Magnetic moments of EuGd2S4 (I-42d)

The starting structure is Materials Project mp-675143.

VASP relaxed the atoms and the lattice in PBE+U, with PBE PAW potentials (S, Eu, Gd), a 520 eV cutoff, Gaussian smearing of 0.05 eV, U = 6 eV on Eu f, U = 6 eV on Gd f and 4×4×4 k-points along the computed cell's own vectors. The spins are collinear and spin–orbit coupling is left out, so no moment has an orbital part. An atom's moment is the part within a sphere round it, so the atoms' moments needn't add up to the cell's. In a test, a search of spin orders like the one below ended with antiparallel spins for three in four known antiferromagnets, and with parallel ones for seven in eight ferromagnets.

Computing times, on virtual CPUs of a shared Intel Xeon server
Method | k-points | Work | Runs | Total CPU time
PBE+U (VASP) | 4×4×4 | 1 cell of 14 atoms, relaxed | 5 | 44 h
A total includes any relaxation, mostly from another method's geometry, and further runs for band edges, spin states, other properties or references, whose cells and meshes can differ.

The PBE+U formation energy is against the pure elements, each relaxed by the same method. It includes the fitted corrections of Wang et al. (2021) that the Materials Project uses: −0.503 eV for each S. In a test on known compounds, such values lay typically 0.05 eV per atom from measured enthalpies, and over 0.18 in one case of ten. It doesn't show whether the crystal is stable against other compounds.

The crystal is tetragonal, I-42d (No. 122), with a = 8.565 Å, c = 8.528 Å. These and the sites are of the conventional cell, and the computed one has 14 atoms.

Element | Site | Position | Spin moment in PBE+U (μB)
S | 16e | 0.1738, 0.0741, 0.1889 | −0.05
Eu | 4b | 0, 0, 1/2 | 6.70
Gd | 8d | 0.1250, 3/4, 0.1250 | 6.87

Net spin moment of the 14-atom cell: PBE+U gives 42.00 μB
Formation energy: PBE+U gives −2.342 eV/atom
Volume: PBE+U gives 22.34 Å³ per atom

In PBE+U the state given has parallel spins, and a gap at the computed k-points. Its spins started with sizes of 7 μB on Eu and 7 μB on Gd. The crystal was first relaxed from a start with parallel spins, and two other patterns of signs were then tried at that geometry. The first state is the one given. The nearest other had antiparallel spins that don't cancel, with a net moment of 28.00 μB for this cell, and lay within 1 meV per atom of Eu or Gd of it, above or below. So small a difference leaves the true order open. The relaxation kept the symmetry of the atoms and their starting spins. Any distortions of under 0.02 Å were then averaged out.